Computed properties of Fe2Rh6Al3Ga (I4mm)

Fe2Rh6Al3Ga was built from FeRh3Al2 (P4/mmm) by replacing 25% of the Al by Ga in an ordered pattern.

How was it computed?
The DFT code relaxed the cell in r2SCAN, with the DFT code's soft PAW datasets, plane waves to 500 eV, Gaussian smearing of 0.1 eV. A copy was also relaxed with the hybrid HSE06 and PBEsol.

Computing times, on virtual CPUs of a shared AMD EPYC server
Method | k-points | One run
r2SCAN | 7×7×7 | 3.9 min on 1 CPU
PBEsol | 7×7×7 | 2.5 min on 1 CPU
r2SCAN (second run) | 7×7×7 | 1.9 min on 1 CPU
HSE06 | 7×7×7 | 88 s on 16 CPUs
PBEsol+DMFT (w2dynamics) | 8×8×8 | not given
One run is the wall time to compute the 12-atom cell from scratch, at fixed geometry with those k-points, plus any analysis of its bands, orbitals and charges, which differs between methods. DMFT's k-points and times are for primitive cells, which can have fewer atoms, and one run covers its bands and all the iterations of its loop.

HSE06 tends to make a metal's bands too wide and its moments too large, so a GGA is often nearer to measurement. Bulk Fe2Rh6Al3Ga was computed with parallel spins. At its relaxed geometry under PBEsol, the lower of two antiparallel starts ends within 15 meV per magnetic atom, so the true order is left open.

What does the calculation predict?
Property | Method and value
Formation energy (eV/atom) | r2SCAN gives −0.792, HSE06 gives −1.022, PBEsol gives −0.669
Spin moment per atom (μB) | r2SCAN gives 0.73, HSE06 gives 0.76, PBEsol gives 0.69
Volume per atom (Å³) | r2SCAN gives 13.31, HSE06 gives 13.29, PBEsol gives 13.11
Bulk modulus (GPa) | PBEsol gives 216

It has no band gap in r2SCAN, and the states at the Fermi level are mainly Rh d and Fe d. It has none in HSE06 either. Dynamical mean-field theory (PBEsol+DMFT in w2dynamics; U = 6.6 eV and J = 0.82 eV on Fe d; U = 4.5 eV and J = 0.67 eV on Rh d) describes the paramagnet at 600 K. Such results depend on U and J. The paramagnet is a bad metal, in which d electrons of Fe scatter too strongly to form quasiparticles, so it has no mass enhancement. It has unscreened d moments of up to 3.0 μB.

What is known of its stability?
At 0 K, r2SCAN finds no imaginary vibration at the zone centre.

Where are the atoms?
The crystal is tetragonal (I4mm). Its primitive cell in fractional coordinates:
a, b, c = 4.218, 4.218, 9.459 Å; α, β, γ = 102.88°, 102.88°, 90°
Ga 0.1661 0.1661 0.3322
Al 0.6665 0.6665 0.333
Al 0.3339 0.3339 0.6678
Al 0.8338 0.8338 0.6675
Fe 0.9999 0.9999 0.9998
Fe 0.4999 0.4999 0.9997
Rh 0.2503 0.7503 0.5006
Rh 0.7503 0.2503 0.5006
Rh 0.0842 0.5842 0.1685
Rh 0.5842 0.0842 0.1685
Rh 0.4155 0.9155 0.831
Rh 0.9155 0.4155 0.831